Relaxed structures: PdAuSn8

Films of PdAuSn8 with (010) faces were cut to different thicknesses. Each has the bulk's composition, and bare surfaces. Indices refer to the conventional cell of the ordered crystal (C222). The in-plane lattice was held at the bulk's, and all atoms relaxed.

PdAuSn8 (C222), relaxed in PBE (GPAW):
{"group": "C222", "cell": {"a": 6.622, "b": 11.765, "c": 6.54}, "sites": [["Au", "2c", 0, 0.5, 0.5], ["Pd", "2a", 0, 0, 0], ["Sn", "8l", 0.1612, 0.1287, 0.6715], ["Sn", "8l", 0.1732, 0.3737, 0.1599]]}

The (010) surface of PdAuSn8 (C222), 5.9 Å film, relaxed in PBE (GPAW):
10
Lattice="6.5387 0 0 0 6.6207 0 0 0 16.0294" pbc="T T F"
Sn 1.009 1.113 6.627
Sn 4.356 2.276 6.628
Sn 2.183 4.344 6.628
Sn 5.53 5.508 6.627
Au 3.269 0 8.015
Pd 0 3.31 8.015
Sn 5.53 1.113 9.403
Sn 2.183 2.276 9.401
Sn 4.356 4.344 9.401
Sn 1.009 5.508 9.403

The (010) surface of PdAuSn8 (C222), 11.8 Å film, relaxed in PBE (GPAW):
20
Lattice="6.5387 0 0 0 6.6207 0 0 0 21.9269" pbc="T T F"
Sn 1.033 1.147 6.632
Sn 4.373 2.242 6.621
Sn 2.166 4.379 6.621
Sn 5.506 5.473 6.632
Pd 0 3.31 8.15
Au 3.269 0 8.163
Sn 5.533 1.107 9.493
Sn 2.183 2.283 9.518
Sn 4.356 4.338 9.518
Sn 1.006 5.514 9.493
Sn 2.183 1.028 12.409
Sn 5.533 2.204 12.434
Sn 1.006 4.417 12.434
Sn 4.356 5.593 12.409
Pd 0 0 13.777
Au 3.269 3.31 13.764
Sn 4.373 1.069 15.306
Sn 1.033 2.163 15.295
Sn 5.506 4.458 15.295
Sn 2.166 5.552 15.306

The (010) surface of PdAuSn8 (C222), 17.7 Å film, relaxed in PBE (GPAW):
30
Lattice="6.5387 0 0 0 6.6207 0 0 0 27.8244" pbc="T T F"
Sn 1.031 1.142 6.667
Sn 4.371 2.249 6.653
Sn 2.168 4.372 6.653
Sn 5.508 5.478 6.667
Au 3.269 0 8.188
Pd 0 3.31 8.17
Sn 5.526 1.103 9.522
Sn 2.177 2.289 9.544
Sn 4.362 4.332 9.544
Sn 1.012 5.517 9.522
Sn 2.163 1.051 12.421
Sn 4.375 5.57 12.421
Sn 5.508 2.179 12.451
Sn 1.03 4.442 12.451
Pd 0 0 13.912
Au 3.269 3.31 13.912
Sn 4.375 1.051 15.404
Sn 1.03 2.179 15.373
Sn 5.508 4.442 15.373
Sn 2.163 5.57 15.404
Sn 1.012 1.103 18.302
Sn 4.362 2.289 18.281
Sn 2.177 4.332 18.281
Sn 5.526 5.517 18.302
Au 3.269 0 19.637
Pd 0 3.31 19.654
Sn 5.508 1.142 21.158
Sn 2.168 2.249 21.171
Sn 4.371 4.372 21.171
Sn 1.031 5.478 21.158
